Relaxed structures: GaAlP2

In GaAlP2, one Ga atom in 9 (site 3 of 3) was replaced by In or Pb. All runs used one cell of 36 atoms, in which the atoms and the lattice relaxed.

GaAlP2 (C2), relaxed in r2SCAN:
{"group": "C2", "cell": {"a": 5.467, "b": 16.389, "c": 5.468, "beta": 90.03}, "sites": [["Al", "2a", 0, 0, 0], ["Al", "2a", 0, 0.6667, 0], ["Al", "2b", 0, 0.1668, 0.5], ["Ga", "2a", 0, 0.3335, 0], ["Ga", "2b", 0, 0.4995, 0.5], ["Ga", "2b", 0, 0.8334, 0.5], ["P", "4c", 0.2498, 0.5833, 0.2503], ["P", "4c", 0.2499, 0.9166, 0.25], ["P", "4c", 0.2499, 0.2501, 0.2496]]}

GaAlP2 (C2), relaxed in r2SCAN+rVV10:
{"group": "C2", "cell": {"a": 5.455, "b": 16.352, "c": 5.456, "beta": 90.03}, "sites": [["Al", "2a", 0, 0.6668, 0], ["Al", "2a", 0, 0, 0], ["Al", "2b", 0, 0.1669, 0.5], ["Ga", "2a", 0, 0.3336, 0], ["Ga", "2b", 0, 0.4995, 0.5], ["Ga", "2b", 0, 0.8334, 0.5], ["P", "4c", 0.2497, 0.5833, 0.2504], ["P", "4c", 0.2499, 0.2502, 0.2496], ["P", "4c", 0.2499, 0.9166, 0.25]]}

In substituting for Ga (site 3 of 3) in GaAlP2 (C2), 1 in 9, relaxed in r2SCAN:
36
Lattice="-5.4958 0 -5.4938 -2.7455 -8.2268 5.4913 -2.7455 8.2268 5.4913" pbc="T T T"
Al -5.51 -2.738 -2.756
Ga -5.504 2.74 -2.737
P -6.87 -1.387 -1.388
P -4.12 1.37 -1.375
P -6.873 4.108 -1.364
Ga -5.523 -5.488 0.027
Al -2.751 -2.719 0.027
Al -5.492 -0.024 -0.025
Al 0 -0.001 0
P -6.925 1.299 1.3
P -4.037 4.193 1.281
P -6.885 -4.114 1.39
P -4.12 -1.353 1.39
P -1.372 1.372 1.373
P -6.864 6.853 1.37
Ga -5.493 -8.222 2.744
Al -5.493 -2.742 2.744
Ga -8.256 -0.001 2.734
In -5.493 2.756 2.744
Ga -2.731 -0.001 2.755
P -4.102 -4.114 4.099
P -6.867 -1.353 4.099
P -9.614 1.372 4.116
P -4.123 6.853 4.119
P -4.062 1.299 4.189
P -6.95 4.193 4.208
Ga -5.464 -5.488 5.462
Al -8.236 -2.719 5.462
Al -2.745 -2.749 5.491
Al -5.495 -0.024 5.514
Ga -2.745 2.734 5.491
P -4.117 -1.387 6.877
P -6.866 1.37 6.863
P -4.114 4.108 6.853
Al -5.477 -2.738 8.244
Ga -5.483 2.74 8.226

In substituting for Ga (site 3 of 3) in GaAlP2 (C2), 1 in 9, relaxed in PBEsol:
36
Lattice="-5.4853 0 -5.4829 -2.7395 -8.2079 5.4798 -2.7395 8.2079 5.4798" pbc="T T T"
Al -5.499 -2.733 -2.752
Ga -5.494 2.733 -2.732
P -6.858 -1.383 -1.388
P -4.111 1.369 -1.373
P -6.859 4.095 -1.36
Ga -5.513 -5.478 0.027
Al -2.744 -2.712 0.028
Al -5.479 -0.025 -0.026
Al 0 -0.001 0
P -6.91 1.298 1.298
P -4.028 4.181 1.276
P -6.871 -4.108 1.386
P -4.11 -1.348 1.39
P -1.37 1.37 1.372
P -6.848 6.839 1.368
Ga -5.482 -8.201 2.738
Al -5.482 -2.737 2.738
Ga -8.239 0.002 2.728
Ga -2.725 0.002 2.749
In -5.482 2.753 2.738
P -4.093 -4.108 4.091
P -6.855 -1.348 4.087
P -9.594 1.37 4.105
P -4.116 6.839 4.108
P -4.054 1.298 4.179
P -6.936 4.181 4.2
Ga -5.452 -5.478 5.45
Al -8.22 -2.712 5.449
Al -2.74 -2.742 5.48
Al -5.485 -0.025 5.502
Ga -2.74 2.728 5.48
P -4.105 4.095 6.837
P -4.107 -1.383 6.865
P -6.853 1.369 6.85
Al -5.465 -2.733 8.229
Ga -5.471 2.733 8.208

In substituting for Ga (site 3 of 3) in GaAlP2 (C2), 1 in 9, relaxed in r2SCAN+rVV10:
36
Lattice="-5.4835 0 -5.4813 -2.7393 -8.2078 5.4788 -2.7393 8.2078 5.4788" pbc="T T T"
Al -5.497 -2.732 -2.75
Ga -5.492 2.733 -2.731
P -6.855 -1.383 -1.386
P -4.111 1.368 -1.372
P -6.858 4.096 -1.36
Ga -5.511 -5.477 0.028
Al -2.744 -2.712 0.028
Al -5.479 -0.024 -0.025
Al 0 0 0
P -6.91 1.296 1.297
P -4.027 4.182 1.277
P -6.87 -4.106 1.387
P -4.11 -1.349 1.388
P -1.37 1.37 1.371
P -6.848 6.838 1.367
Ga -5.481 -8.202 2.738
Al -5.481 -2.736 2.738
Ga -8.238 0.001 2.728
Ga -2.724 0.001 2.748
In -5.481 2.751 2.738
P -4.092 -4.106 4.089
P -6.852 -1.349 4.088
P -9.592 1.37 4.106
P -4.114 6.838 4.109
P -4.052 1.296 4.18
P -6.935 4.182 4.199
Ga -5.451 -5.477 5.449
Al -8.218 -2.712 5.449
Al -2.739 -2.742 5.479
Al -5.483 -0.024 5.502
Ga -2.739 2.728 5.479
P -6.851 1.368 6.848
P -4.104 4.096 6.837
P -4.107 -1.383 6.863
Al -5.465 -2.732 8.226
Ga -5.47 2.733 8.207

Pb substituting for Ga (site 3 of 3) in GaAlP2 (C2), 1 in 9, relaxed in r2SCAN:
36
Lattice="-5.5076 0 -5.5175 -2.7528 -8.2544 5.5166 -2.7528 8.2544 5.5166" pbc="T T T"
Al -5.523 -2.745 -2.777
Ga -5.523 2.749 -2.742
P -6.886 -1.415 -1.413
P -4.132 1.372 -1.38
P -6.889 4.129 -1.367
Al -5.507 -0.048 -0.053
Al -2.759 -2.702 0.049
Ga -5.552 -5.509 0.05
P -7.025 1.23 1.212
P -3.982 4.278 1.209
P -6.912 -4.129 1.411
P -4.138 -1.34 1.406
P -1.377 1.38 1.378
P -6.878 6.878 1.373
Ga -8.29 -0.007 2.745
Ga -5.507 -8.248 2.758
Al -5.507 -2.749 2.758
Ga -2.724 -0.007 2.77
Pb -5.507 2.735 2.758
P -4.102 -4.129 4.104
P -6.875 -1.34 4.109
P -9.636 1.38 4.137
P -4.136 6.878 4.143
P -3.988 1.23 4.304
P -7.031 4.278 4.307
Al -2.753 -8.251 5.517
Ga -5.461 -5.509 5.465
Al -2.753 -2.764 5.517
Al -8.254 -2.702 5.466
Ga -2.753 2.783 5.517
Al -5.506 -0.048 5.569
P -4.128 -1.415 6.928
P -6.881 1.372 6.896
P -4.125 4.129 6.882
Al -5.49 -2.745 8.292
Ga -5.49 2.749 8.258

Pb substituting for Ga (site 3 of 3) in GaAlP2 (C2), 1 in 9, relaxed in PBEsol:
36
Lattice="-5.4918 0 -5.511 -2.7407 -8.2245 5.5058 -2.7407 8.2245 5.5058" pbc="T T T"
Ga -5.501 2.739 -2.745
P -6.861 -1.41 -1.411
P -4.118 1.372 -1.382
P -6.857 4.116 -1.371
Al -5.484 -0.047 -0.058
Ga -5.532 -5.495 0.044
Al -2.747 -2.69 0.043
P -7.009 1.234 1.203
P -3.982 4.245 1.221
P -6.883 -4.115 1.399
P -4.123 -1.335 1.403
P -1.371 1.377 1.377
P -6.851 6.859 1.37
Ga -8.267 -0.01 2.74
Al -8.243 5.488 2.724
Ga -5.487 -8.214 2.75
Al -5.487 -2.743 2.75
Ga -2.706 -0.01 2.761
Pb -5.487 2.705 2.75
Al -2.73 5.488 2.776
P -4.09 -4.115 4.101
P -6.85 -1.335 4.097
P -9.602 1.377 4.123
P -4.122 6.859 4.131
P -3.965 1.234 4.298
P -6.991 4.245 4.279
Al -2.741 -8.22 5.506
Ga -5.441 -5.495 5.457
Al -2.741 -2.754 5.506
Al -8.226 -2.69 5.458
Ga -2.741 2.796 5.506
Al -5.489 -0.047 5.559
P -4.112 -1.41 6.911
P -6.855 1.372 6.883
P -4.116 4.116 6.872
Ga -5.472 2.739 8.245

Pb substituting for Ga (site 3 of 3) in GaAlP2 (C2), 1 in 9, relaxed in r2SCAN+rVV10:
36
Lattice="-5.4933 0 -5.5042 -2.7465 -8.2334 5.504 -2.7465 8.2334 5.504" pbc="T T T"
Al -5.509 -2.739 -2.771
Ga -5.509 2.741 -2.735
P -6.869 -1.411 -1.41
P -4.122 1.369 -1.377
P -6.871 4.117 -1.363
Al -5.492 -0.048 -0.053
Ga -5.539 -5.497 0.051
Al -2.751 -2.695 0.05
P -7.007 1.229 1.21
P -3.972 4.265 1.205
P -6.895 -4.12 1.409
P -4.128 -1.336 1.405
P -1.374 1.377 1.376
P -6.859 6.861 1.371
Ga -8.269 -0.005 2.74
Ga -5.493 -8.226 2.752
Al -5.493 -2.743 2.752
Ga -2.717 -0.005 2.764
Pb -5.493 2.73 2.752
P -4.091 -4.12 4.095
P -6.859 -1.336 4.099
P -9.613 1.377 4.128
P -4.127 6.861 4.133
P -3.979 1.229 4.294
P -7.015 4.265 4.299
Al -2.746 -8.23 5.504
Ga -5.447 -5.497 5.453
Al -2.746 -2.756 5.504
Al -8.235 -2.695 5.454
Ga -2.746 2.778 5.504
Al -5.494 -0.048 5.557
P -4.117 -1.411 6.914
P -6.865 1.369 6.881
P -4.115 4.117 6.867
Ga -5.477 2.741 8.239
Al -5.478 -2.739 8.274
